Relaxed structures: Fe3Co2Ni3

The amount of Zn in Fe3Co2Ni3 was varied, by putting it in place of one Ni atom (site 1 of 3) in cells of 32 and 16 atoms. In each cell the atoms and the lattice relaxed.

Zn substituting for Ni (site 1 of 3) in Fe3Co2Ni3 (P-4m2), 16.7% Zn, spin-polarized, relaxed in PBEsol (Quantum ESPRESSO):
{"group": "I-42m", "cell": {"a": 4.922, "c": 14.337}, "sites": [["Co", "8i", 0.2497, 0.2497, 0.874], ["Fe", "4c", 0, 0.5, 0], ["Fe", "8i", 0.2448, 0.2448, 0.129], ["Ni", "2a", 0, 0, 0], ["Ni", "4d", 0, 0.5, 0.25], ["Ni", "4e", 0, 0, 0.251], ["Zn", "2b", 0, 0, 0.5]]}
